Computed properties of Nb3Se2 (R-3m)

This crystal was modelled from Sb3Te2 (R-3m) by replacing Te by Se, then replacing Sb by Nb.

Method
Our DFT code relaxed the cell in PBEsol, with our DFT code's soft PAW datasets, plane waves to 420 eV, Gaussian smearing of 0.1 eV. A copy was also relaxed with the hybrid HSE06 (our DFT code), the machine-learned potential PET-OMat-S and r2SCAN (VASP).

Computing times, on virtual CPUs of a shared AMD EPYC server
Method | k-points | One run
PBEsol (our DFT code) | 9×9×9 | 27 s on 1 CPU
r2SCAN (VASP) | 9×9×9 | not given
HSE06 (our DFT code) | 7×7×7 | 44 s on 4 CPUs
PET-OMat-S | n/a | under 1 s on 1 CPU
One run is the wall time to compute the 5-atom cell from scratch, at fixed geometry with those k-points, plus any analysis of its bands, orbitals and charges, which differs between methods.

The cell's proportions changed by 25% as it relaxed. A machine-learned potential finds that this structure, once disturbed, distorts and gains at least 157 meV per atom. HSE06 tends to make a metal's bands too wide and its moments too large, so a GGA is often nearer to measurement. The density of states is a broadened average over interpolated bands, and can be 20% or more from the value at the Fermi level itself.

Structure
The crystal is trigonal (R-3m). Its primitive cell in JSON:
{"lattice_angstrom": [[1.6494, -2.8569, 0.0], [1.6494, 2.8569, 0.0], [-1.6494, 0.9523, 9.6096]], "species": ["Nb", "Nb", "Nb", "Se", "Se"], "fractional": [[0.0, 0.0, 0.0], [0.3988, 0.1994, 0.5981], [0.6012, 0.8006, 0.4019], [0.7942, 0.3971, 0.1913], [0.2058, 0.6029, 0.8087]]}

Stability
At 0 K, PBEsol finds it unstable, with imaginary vibration at the zone centre (down to 99i cm⁻¹).

Properties
Method | Formation energy (eV/atom) | Volume per atom (Å³) | Density of states at E_F (states/eV per atom) | Highest phonon at Γ (cm⁻¹)
PBEsol | −0.249 | 18.11 | 0.84 | 275
HSE06 | −0.257 | 18.48 | 0.69 | 297
PET-OMat-S | −0.187 | 19.04 | n/a | 231
r2SCAN | −0.281 | 18.82 | 0.72 | 284

It has no band gap in PBEsol, and the states at the Fermi level are mainly Nb d. It has none in HSE06 either.